Relaxed structures: W5Mo

Biaxial strain was applied to W5Mo in the (100) plane. Positive strain is tensile. The atoms and the rest of the lattice relaxed, so that the only stress is the imposed one.

W5Mo (C2/m), +1.2% biaxial strain in the (100) plane, relaxed in r2SCAN (VASP):
{"group": "C2/m", "cell": {"a": 9.953, "b": 3.21, "c": 6.42, "beta": 108.81}, "sites": [["Mo", "2a", 0, 0, 0], ["W", "2c", 0, 0, 0.5], ["W", "4i", 0.1664, 0.5, 0.8335], ["W", "4i", 0.1668, 0.5, 0.3331]]}

W5Mo (C2/m), +1.2% biaxial strain in the (100) plane, relaxed in PBEsol (GPAW):
{"group": "C2/m", "cell": {"a": 9.893, "b": 3.188, "c": 6.378, "beta": 108.79}, "sites": [["Mo", "2a", 0, 0, 0], ["W", "2c", 0, 0, 0.5], ["W", "4i", 0.1664, 0.5, 0.8336], ["W", "4i", 0.1668, 0.5, 0.333]]}

W5Mo (C2/m), +2.4% biaxial strain in the (100) plane, relaxed in r2SCAN (VASP):
{"group": "C2/m", "cell": {"a": 9.9, "b": 3.248, "c": 6.496, "beta": 109.14}, "sites": [["Mo", "2a", 0, 0, 0], ["W", "2c", 0, 0, 0.5], ["W", "4i", 0.1664, 0.5, 0.8334], ["W", "4i", 0.1668, 0.5, 0.3332]]}

W5Mo (C2/m), +2.4% biaxial strain in the (100) plane, relaxed in PBEsol (GPAW):
{"group": "C2/m", "cell": {"a": 9.834, "b": 3.226, "c": 6.453, "beta": 109.14}, "sites": [["Mo", "2a", 0, 0, 0], ["W", "2c", 0, 0, 0.5], ["W", "4i", 0.1665, 0.5, 0.8335], ["W", "4i", 0.1667, 0.5, 0.3331]]}

W5Mo (C2/m), +3.6% biaxial strain in the (100) plane, relaxed in r2SCAN (VASP):
{"group": "C2/m", "cell": {"a": 9.848, "b": 3.286, "c": 6.572, "beta": 109.49}, "sites": [["Mo", "2a", 0, 0, 0], ["W", "2c", 0, 0, 0.5], ["W", "4i", 0.1664, 0.5, 0.8334], ["W", "4i", 0.1667, 0.5, 0.3332]]}

W5Mo (C2/m), +3.6% biaxial strain in the (100) plane, relaxed in PBEsol (GPAW):
{"group": "C2/m", "cell": {"a": 9.775, "b": 3.264, "c": 6.529, "beta": 109.5}, "sites": [["Mo", "2a", 0, 0, 0], ["W", "2c", 0, 0, 0.5], ["W", "4i", 0.1665, 0.5, 0.8335], ["W", "4i", 0.1667, 0.5, 0.3332]]}

W5Mo (C2/m), +3.6% biaxial strain in the (100) plane, other dimensions held, relaxed in r2SCAN (VASP):
{"group": "C2/m", "cell": {"a": 10.053, "b": 3.286, "c": 6.572, "beta": 109.07}, "sites": [["Mo", "2a", 0, 0, 0], ["W", "2c", 0, 0, 0.5], ["W", "4i", 0.1665, 0.5, 0.8333], ["W", "4i", 0.1669, 0.5, 0.3334]]}

W5Mo (C2/m), +3.6% biaxial strain in the (100) plane, other dimensions held, relaxed in PBEsol (GPAW):
{"group": "C2/m", "cell": {"a": 9.996, "b": 3.264, "c": 6.529, "beta": 109.05}, "sites": [["Mo", "2a", 0, 0, 0], ["W", "2c", 0, 0, 0.5], ["W", "4i", 0.1666, 0.5, 0.8334], ["W", "4i", 0.1668, 0.5, "1/3"]]}
